Relaxed structures: BaPtP

The amount of Te in BaPtP was varied, by putting it in place of one P atom in cells of 24 and 12 atoms. In each cell the atoms and the lattice relaxed.

BaPtP (P213), relaxed in PBE (CP2K):
{"group": "P2_13", "cell": {"a": 6.636}, "sites": [["Ba", "4a", 0.1409, 0.1409, 0.1409], ["P", "4a", 0.0838, 0.5838, 0.9162], ["Pt", "4a", 0.1512, 0.3488, 0.6512]]}

Te substituting for P in BaPtP (P213), 12.5% Te, relaxed in r2SCAN (VASP):
{"group": "R3", "cell": {"a": 9.381, "c": 23.118}, "sites": [["Ba", "3a", 0, 0, 0.0671], ["Ba", "3a", 0, 0, 0.5701], ["Ba", "9b", 0.0872, 0.4059, 0.4769], ["Ba", "9b", 0.0896, 0.4022, 0.9792], ["P", "3a", 0, 0, 0.7098], ["P", "9b", 0.1127, 0.7194, 0.094], ["P", "9b", 0.117, 0.7241, 0.6006], ["Pt", "3a", 0, 0, 0.4219], ["Pt", "3a", 0, 0, 0.9271], ["Pt", "9b", 0.0296, 0.6306, 0.856], ["Pt", "9b", 0.0328, 0.7687, 0.6916], ["Te", "3a", 0, 0, 0.2092]]}

Te substituting for P in BaPtP (P213), 12.5% Te, relaxed in PBEsol (VASP):
{"group": "R3", "cell": {"a": 9.285, "c": 22.85}, "sites": [["Ba", "3a", 0, 0, 0.4323], ["Ba", "3a", 0, 0, 0.9295], ["Ba", "9b", 0.0164, 0.2613, 0.69], ["Ba", "9b", 0.0229, 0.2661, 0.1875], ["P", "3a", 0, 0, 0.7901], ["P", "9b", 0.0536, 0.7796, 0.0726], ["P", "9b", 0.0584, 0.6077, 0.2334], ["Pt", "3a", 0, 0, 0.0779], ["Pt", "3a", 0, 0, 0.5735], ["Pt", "9b", 0.0703, 0.7032, 0.9772], ["Pt", "9b", 0.1022, 0.6998, 0.475], ["Te", "3a", 0, 0, 0.2898]]}

Te substituting for P in BaPtP (P213), 12.5% Te, relaxed in PBE (CP2K):
{"group": "R3", "cell": {"a": 9.484, "c": 23.365}, "sites": [["Ba", "3a", 0, 0, 0.0682], ["Ba", "3a", 0, 0, 0.5714], ["Ba", "9b", 0.0894, 0.4046, 0.4764], ["Ba", "9b", 0.0911, 0.4, 0.9788], ["P", "3a", 0, 0, 0.7099], ["P", "9b", 0.1129, 0.7197, 0.0939], ["P", "9b", 0.1177, 0.7251, 0.6005], ["Pt", "3a", 0, 0, 0.4214], ["Pt", "3a", 0, 0, 0.9268], ["Pt", "9b", 0.028, 0.629, 0.8561], ["Pt", "9b", 0.0337, 0.7691, 0.6918], ["Te", "3a", 0, 0, 0.2098]]}

Te substituting for P in BaPtP (P213), 25% Te, relaxed in r2SCAN (VASP):
{"group": "R3", "cell": {"a": 9.473, "c": 11.736}, "sites": [["Ba", "3a", 0, 0, 0.3621], ["Ba", "9b", 0.0829, 0.6842, 0.5397], ["P", "9b", 0.1194, 0.3963, 0.3072], ["Pt", "3a", 0, 0, 0.6518], ["Pt", "9b", 0.0336, 0.4025, 0.7897], ["Te", "3a", 0, 0, 0.0761]]}

Te substituting for P in BaPtP (P213), 25% Te, relaxed in PBEsol (VASP):
{"group": "R3", "cell": {"a": 9.373, "c": 11.59}, "sites": [["Ba", "3a", 0, 0, 0.6389], ["Ba", "9b", 0.02, 0.7505, 0.1263], ["P", "9b", 0.0577, 0.2717, 0.3589], ["Pt", "3a", 0, 0, 0.348], ["Pt", "9b", 0.073, 0.3709, 0.544], ["Te", "3a", 0, 0, 0.9254]]}

Te substituting for P in BaPtP (P213), 25% Te, relaxed in PBE (CP2K):
{"group": "R3", "cell": {"a": 9.58, "c": 11.882}, "sites": [["Ba", "3a", 0, 0, 0.6405], ["Ba", "9b", 0.0208, 0.7511, 0.1262], ["P", "9b", 0.0569, 0.2705, 0.3592], ["Pt", "3a", 0, 0, 0.3473], ["Pt", "9b", 0.0686, 0.3646, 0.5437], ["Te", "3a", 0, 0, 0.9248]]}
